Relaxed structures: HfZr2Se5Te

In a sheet of HfZr2Se5Te, every Zr atom was replaced by Ti or Mo. Each began in the structure of HfZr2Se5Te, and the atoms and the in-plane lattice relaxed within its symmetry.

A sheet of HfZr2Se5Te, relaxed in PBEsol (GPAW):
9
Lattice="9.9364 0.002 0 -0.7026 3.6681 0 0 0 16.4541" pbc="T T F"
Se 4.961 2.852 6.523
Se 2.127 0.407 6.585
Se 8.52 1.632 6.551
Zr 6.383 1.223 8.114
Hf 2.89 2.455 8.098
Zr 9.202 3.664 8.102
Se 4.264 0.817 9.686
Se 7.076 3.257 9.689
Te 0.746 2.044 9.995

A sheet of HfTi2Se5Te, relaxed in PBEsol (GPAW):
9
Lattice="9.5162 0.0137 0 -0.6685 3.4901 0 0 0 16.3961" pbc="T T F"
Se 1.93 0.37 6.513
Se 4.859 2.74 6.482
Se 8.161 1.563 6.559
Hf 2.787 2.343 8.014
Ti 6.147 1.177 8.056
Ti 8.754 3.486 8.053
Se 4.18 0.801 9.646
Se 6.782 3.108 9.585
Te 0.638 1.931 9.916

A sheet of HfMo2Se5Te, relaxed in PBEsol (GPAW):
9
Lattice="9.2706 0.0473 0 -0.6387 3.3345 0 0 0 16.4347" pbc="T T F"
Se 7.953 1.523 6.295
Se 4.869 2.661 6.432
Se 1.798 0.344 6.648
Hf 2.906 2.285 8.033
Mo 8.193 3.298 8.04
Mo 6.25 1.197 8.102
Se 4.111 0.787 9.759
Te 0.53 1.83 9.819
Se 6.55 2.983 9.859

A sheet of HfTi2Se5Te, held on the lattice of HfZr2Se5Te, relaxed in PBEsol (GPAW):
9
Lattice="9.9364 0.0018 0 -0.7027 3.6685 0 0 0 16.4541" pbc="T T F"
Se 5.074 2.873 6.607
Se 2.018 0.387 6.655
Se 8.522 1.632 6.709
Ti 6.419 1.23 8.114
Hf 2.918 2.46 8.06
Ti 9.138 3.652 8.119
Se 4.348 0.833 9.619
Se 7.063 3.255 9.568
Te 0.668 2.029 9.893
